Relaxed structures: W2MoVS8

One point defect at a time was put into W2MoVS8: S-on-W antisite (site 1 of 2); V-on-W antisite (site 1 of 2). The perfect cell has 24 atoms. Its lattice was held, and the atoms relaxed.

A neutral S-on-W antisite (site 1 of 2) in W2MoVS8 (Pmm2), 24-atom cell, relaxed in PBE+D3(BJ) (VASP):
24
Lattice="-6.3007 0 0 3.1503 0 5.4613 0 11.9102 0" pbc="T T T"
S -3.214 4.381 0.93
S -0.03 4.389 0.895
S -3.214 7.526 0.93
S -0.03 7.519 0.895
W -3.167 11.909 0.876
W -0.021 11.909 0.876
S -4.743 1.526 1.839
S -1.594 1.528 1.837
Mo -4.77 5.954 1.802
Mo -1.63 5.954 1.848
S -4.743 10.381 1.839
S -1.594 10.379 1.837
S -1.631 4.399 3.616
S 1.56 4.375 3.582
S -1.631 7.508 3.616
S 1.56 7.533 3.582
V -1.597 11.909 3.638
V 1.556 11.909 3.644
S -3.17 1.509 4.496
S -0.023 1.504 4.492
W -3.15 5.954 4.493
S -3.17 10.398 4.496
S -0.023 10.403 4.492
S 0.599 5.954 4.909

A neutral V-on-W antisite (site 1 of 2) in W2MoVS8 (Pmm2), 24-atom cell, relaxed in PBE+D3(BJ) (VASP):
{"group": "Amm2", "cell": {"a": 11.91, "b": 6.301, "c": 10.923}, "sites": [["Mo", "4e", 0.5, 0.2498, 0.6665], ["S", "4c", 0.1269, 0, 0.4131], ["S", "4c", 0.127, 0, 0.9131], ["S", "4c", 0.3687, 0, 0.0834], ["S", "4c", 0.3716, 0, 0.5799], ["S", "8f", 0.1284, 0.2498, 0.6699], ["S", "8f", 0.3716, 0.2451, 0.3352], ["V", "2b", 0.5, 0, 0.4171], ["V", "4d", 0, 0.2498, 0.3351], ["W", "2a", 0, 0, 0.0818], ["W", "2a", 0, 0, 0.5816], ["W", "2b", 0.5, 0, 0.917]]}
